Relaxed structures: KLi2PS4

One point defect at a time was put into KLi2PS4: S-on-P antisite; Li-on-P antisite. The perfect cell has 32 atoms. Its lattice was held, and the atoms relaxed.

KLi2PS4 (I-42m), relaxed in r2SCAN (VASP):
{"group": "I-42m", "cell": {"a": 6.483, "c": 8.12}, "sites": [["K", "2b", 0, 0, 0.5], ["Li", "4d", 0, 0.5, 0.25], ["P", "2a", 0, 0, 0], ["S", "8i", 0.1831, 0.1831, 0.1442]]}

KLi2PS4 (I-42m), relaxed in PBE (GPAW):
{"group": "I-42m", "cell": {"a": 6.52, "c": 8.267}, "sites": [["K", "2b", 0, 0, 0.5], ["Li", "4d", 0, 0.5, 0.25], ["P", "2a", 0, 0, 0], ["S", "8i", 0.1837, 0.1837, 0.144]]}

A neutral S-on-P antisite in KLi2PS4 (I-42m), 32-atom cell, spin-polarized, relaxed in r2SCAN (VASP):
{"group": "I-4m2", "cell": {"a": 9.168, "c": 16.239}, "sites": [["K", "4e", 0, 0, 0.2504], ["K", "4f", 0, 0.5, 0.0011], ["Li", "16j", 0.2495, 0.2499, 0.3744], ["P", "2b", 0, 0, 0.5], ["P", "2c", 0, 0.5, 0.25], ["P", "2d", 0, 0.5, 0.75], ["S", "2a", 0, 0, 0], ["S", "8i", 0, 0.183, 0.4279], ["S", "8i", 0, 0.1909, 0.924], ["S", "8i", 0, 0.3168, 0.178], ["S", "8i", 0, 0.3168, 0.678]]}

A neutral S-on-P antisite in KLi2PS4 (I-42m), 32-atom cell, spin-polarized, relaxed in PBE (GPAW):
{"group": "I-4m2", "cell": {"a": 9.221, "c": 16.534}, "sites": [["K", "4e", 0, 0, 0.2498], ["K", "4f", 0, 0.5, 0.0011], ["Li", "16j", 0.2488, 0.2493, 0.3742], ["P", "2b", 0, 0, 0.5], ["P", "2c", 0, 0.5, 0.25], ["P", "2d", 0, 0.5, 0.75], ["S", "2a", 0, 0, 0], ["S", "8i", 0, 0.1835, 0.4279], ["S", "8i", 0, 0.1913, 0.924], ["S", "8i", 0, 0.3162, 0.6781], ["S", "8i", 0, 0.3163, 0.1781]]}

A neutral S-on-P antisite in KLi2PS4 (I-42m), 32-atom cell, spin-polarized, relaxed in LDA (SIESTA) (doubtful):
{"group": "I-4m2", "cell": {"a": 9.076, "c": 15.46}, "sites": [["K", "4e", 0, 0, 0.2503], ["K", "4f", 0, 0.5, 0.0011], ["Li", "16j", 0.2487, 0.2498, 0.3743], ["P", "2b", 0, 0, 0.5], ["P", "2c", 0, 0.5, 0.25], ["P", "2d", 0, 0.5, 0.75], ["S", "2a", 0, 0, 0], ["S", "8i", 0, 0.1874, 0.4246], ["S", "8i", 0, 0.1949, 0.9203], ["S", "8i", 0, 0.3122, 0.1747], ["S", "8i", 0, 0.3126, 0.6744]]}

A neutral Li-on-P antisite in KLi2PS4 (I-42m), 32-atom cell, relaxed in r2SCAN (VASP):
{"group": "I-4m2", "cell": {"a": 9.168, "c": 16.239}, "sites": [["K", "4e", 0, 0, 0.2803], ["K", "4f", 0, 0.5, 0.5022], ["Li", "2a", 0, 0, 0], ["Li", "16j", 0.239, 0.2439, 0.1346], ["P", "2b", 0, 0, 0.5], ["P", "2c", 0, 0.5, 0.25], ["P", "2d", 0, 0.5, 0.75], ["S", "8i", 0, 0.1183, 0.8849], ["S", "8i", 0, 0.188, 0.4315], ["S", "8i", 0, 0.3164, 0.1803], ["S", "8i", 0, 0.322, 0.6741]]}

A neutral Li-on-P antisite in KLi2PS4 (I-42m), 32-atom cell, relaxed in PBE (GPAW):
{"group": "I-4m2", "cell": {"a": 9.221, "c": 16.534}, "sites": [["K", "4e", 0, 0, 0.2796], ["K", "4f", 0, 0.5, 0.5025], ["Li", "2a", 0, 0, 0], ["Li", "16j", 0.2392, 0.2439, 0.1355], ["P", "2b", 0, 0, 0.5], ["P", "2c", 0, 0.5, 0.25], ["P", "2d", 0, 0.5, 0.75], ["S", "8i", 0, 0.1187, 0.8847], ["S", "8i", 0, 0.188, 0.431], ["S", "8i", 0, 0.3156, 0.1804], ["S", "8i", 0, 0.3216, 0.6741]]}

A neutral Li-on-P antisite in KLi2PS4 (I-42m), 32-atom cell, relaxed in LDA (SIESTA):
{"group": "I-4m2", "cell": {"a": 9.076, "c": 15.46}, "sites": [["K", "4e", 0, 0, 0.2834], ["K", "4f", 0, 0.5, 0.5004], ["Li", "2a", 0, 0, 0], ["Li", "16j", 0.2411, 0.2454, 0.1332], ["P", "2b", 0, 0, 0.5], ["P", "2c", 0, 0.5, 0.25], ["P", "2d", 0, 0.5, 0.75], ["S", "8i", 0, 0.1216, 0.8818], ["S", "8i", 0, 0.1944, 0.4303], ["S", "8i", 0, 0.3116, 0.1774], ["S", "8i", 0, 0.3184, 0.6698]]}
